Orthorhombic EuLu2Se4 from first principles

The starting structure is Materials Project mp-645692.

VASP relaxed the atoms and the lattice in PBE+U, with PBE PAW potentials (Se, Eu, Lu_3), a 520 eV cutoff, Gaussian smearing of 0.05 eV, U = 6 eV on Eu f and 2×6×2 k-points along the computed cell's own vectors. The spins are collinear and spin–orbit coupling is left out, so no moment has an orbital part. An atom's moment is the part within a sphere round it, so the atoms' moments needn't add up to the cell's. In a test, a search of spin orders like the one below ended with antiparallel spins for three in four known antiferromagnets, and with parallel ones for seven in eight ferromagnets.

Computing times, on virtual CPUs of a shared server
Method | k-points | Work | Runs | Total CPU time
PBE+U (VASP) | 2×6×2 | 1 cell of 28 atoms, relaxed | 4 | 32 h
A total includes any relaxation, mostly from another method's geometry, and further runs for band edges, spin states, other properties or references, whose cells and meshes can differ.

The PBE+U formation energy is against the pure elements, each relaxed by the same method. It includes the fitted corrections of Wang et al. (2021) that the Materials Project uses: −0.472 eV for each Se. In a test on known compounds, such values lay typically 0.05 eV per atom from measured enthalpies, and over 0.18 in one case of ten. It doesn't show whether the crystal is stable against other compounds.

The crystal is orthorhombic (Pnma). Its 28-atom cell in POSCAR format:
EuLu2Se4
1.0
12.488 0 0
0 4.075 0
0 0 14.746
Se Eu Lu
16 4 8
Direct
0.4708 0.75 0.2153
0.0292 0.25 0.7153
0.9708 0.75 0.2847
0.5292 0.25 0.7847
0.7961 0.75 0.8317
0.1275 0.25 0.4692
0.9087 0.25 0.076
0.0913 0.75 0.924
0.8725 0.75 0.5308
0.4087 0.25 0.424
0.7039 0.25 0.3317
0.6275 0.25 0.0308
0.5913 0.75 0.576
0.2039 0.25 0.1683
0.2961 0.75 0.6683
0.3725 0.75 0.9692
0.2393 0.75 0.3333
0.7393 0.75 0.1667
0.7607 0.25 0.6667
0.2607 0.25 0.8333
0.5594 0.75 0.3888
0.9164 0.25 0.4027
0.0836 0.75 0.5973
0.0594 0.75 0.1112
0.5836 0.75 0.9027
0.4164 0.25 0.0973
0.4406 0.25 0.6112
0.9406 0.25 0.8888

Spin moments in μB, in the same order of atoms:
PBE+U: −0.01 −0.01 −0.01 −0.01 −0.01 −0.01 −0.01 −0.01 −0.01 −0.01 −0.01 −0.01 −0.01 −0.01 −0.01 −0.01 6.74 6.74 6.74 6.74 0.00 0.00 0.00 0.00 0.00 0.00 0.00 0.00

Net spin moment of the 28-atom cell: PBE+U gives 28.00 μB
Formation energy: PBE+U gives −2.191 eV/atom
Volume: PBE+U gives 26.80 Å³ per atom

In PBE+U the state given has parallel spins, and a gap at the computed k-points. Its spins started with sizes of 7 μB on Eu. The crystal was first relaxed from a start with parallel spins, and two other patterns of signs were then tried at that geometry. The first state is the one given. The nearest other had antiparallel spins that cancel, and lay within 1 meV per atom of Eu of it, above or below. So small a difference leaves the true order open. The relaxation kept the symmetry of the atoms and their starting spins. Any distortions of under 0.02 Å were then averaged out.